Relaxed structures: GaAl3N4

In GaAl3N4, one Al atom in 12 (site 3 of 3) was replaced by Mg, Si or Zn. All runs used one cell of 32 atoms, in which the atoms and the lattice relaxed.

Mg substituting for Al (site 3 of 3) in GaAl3N4 (Pm), 1 in 12, spin-polarized, relaxed in PBEsol (VASP):
32
Lattice="-5.0444 0 -5.4675 5.0401 0 -5.4635 5.0422 -6.2907 0.002" pbc="T T T"
N 3.057 -3.144 -10.006
Ga -0.02 -0.004 -10.032
Al 2.53 -4.718 -9.089
N 0.626 -1.566 -9.071
Al 2.528 -1.569 -9.103
N 3.108 -4.718 -7.273
Al 5.03 -4.718 -7.275
N -1.91 -1.589 -7.304
Al 0 -1.57 -7.286
N 3.132 -1.557 -7.302
N 5.661 -6.289 -6.416
Al 7.578 -6.284 -6.367
N 0.619 -3.132 -6.412
Al 2.531 -3.124 -6.392
N 5.661 -3.147 -6.416
Al -2.511 -0.021 -6.394
Ga -0.018 -3.141 -4.566
Ga 5.036 -3.135 -4.564
N 3.117 -3.037 -4.629
N -1.925 -0.109 -4.631
Ga -0.006 -0.01 -4.566
N 3.059 -0.002 -4.54
N 0.489 -4.718 -3.612
Mg 2.554 -4.718 -3.625
N 5.655 -4.718 -3.6
N 0.628 -1.579 -3.605
Al 2.53 -1.576 -3.638
Al 5.044 -4.718 -1.795
Al 0.002 -1.576 -1.821
N 3.175 -4.718 -1.685
Al 2.537 -3.152 -0.904
N 0.621 -0.013 -0.946

Si substituting for Al (site 3 of 3) in GaAl3N4 (Pm), 1 in 12, relaxed in PBEsol (VASP):
32
Lattice="-5.073 0 -5.4059 5.0804 0 -5.4129 5.0767 -6.2575 -0.0035" pbc="T T T"
N 3.105 -3.122 -9.932
Ga -0.001 -0.004 -9.932
Al 2.544 -4.693 -9.013
N 0.629 -1.565 -8.981
Al 2.526 -1.564 -8.987
N 3.191 -4.693 -7.218
Al 5.094 -4.693 -7.207
N -1.904 -1.551 -7.188
Al 0.005 -1.561 -7.209
N 3.173 -1.578 -7.191
N 5.712 -6.256 -6.36
N 0.636 -3.134 -6.364
N 5.712 -3.13 -6.36
Al 2.541 -6.238 -6.324
Al 2.541 -3.148 -6.324
Al 2.535 -0.015 -6.332
N 3.058 -6.163 -4.45
Ga 5.082 -6.245 -4.511
N 3.058 -3.223 -4.45
Ga -0.005 -3.124 -4.522
Ga 5.082 -3.141 -4.511
N 3.102 -0.007 -4.522
N 0.737 -4.693 -3.562
Si 2.517 -4.693 -3.588
N 5.728 -4.693 -3.572
N 0.626 -1.564 -3.572
Al 2.523 -1.565 -3.578
N 3.139 -4.693 -1.902
Al 5.09 -4.693 -1.817
Al 0.001 -1.567 -1.799
N 5.709 -6.252 -0.958
Al 2.531 -3.114 -0.923

Zn substituting for Al (site 3 of 3) in GaAl3N4 (Pm), 1 in 12, spin-polarized, relaxed in PBEsol (VASP):
32
Lattice="-5.0483 0 -5.45 5.0458 0 -5.4477 5.047 -6.273 0.0011" pbc="T T T"
N 3.073 -3.131 -9.981
Ga -0.014 -0.013 -10.009
Al 2.536 -4.705 -9.067
Al 2.527 -1.562 -9.067
N 0.628 -1.564 -9.044
N 3.131 -4.705 -7.258
N -1.908 -1.576 -7.273
Al -0.003 -1.565 -7.264
N 3.139 -1.561 -7.272
Al 5.045 -4.705 -7.247
N 0.621 -3.129 -6.398
Al 2.529 -3.128 -6.372
N 5.668 -3.136 -6.393
Al -2.518 -0.008 -6.373
N 0.621 -0.001 -6.394
Al 2.531 0 -6.357
Ga -0.013 -3.124 -4.56
N 3.109 -3.06 -4.596
N -1.938 -0.076 -4.597
Ga 5.041 -6.272 -4.543
Ga 5.041 -3.138 -4.543
N 3.074 -0.006 -4.532
N 0.513 -4.705 -3.604
Zn 2.537 -4.705 -3.61
N 5.68 -4.705 -3.591
N 0.629 -1.572 -3.595
Al 2.528 -1.575 -3.618
Al 5.044 -4.705 -1.807
Al -0.001 -1.572 -1.815
N 3.164 -4.705 -1.709
Al 2.532 -3.136 -0.908
N 0.622 -0.007 -0.949
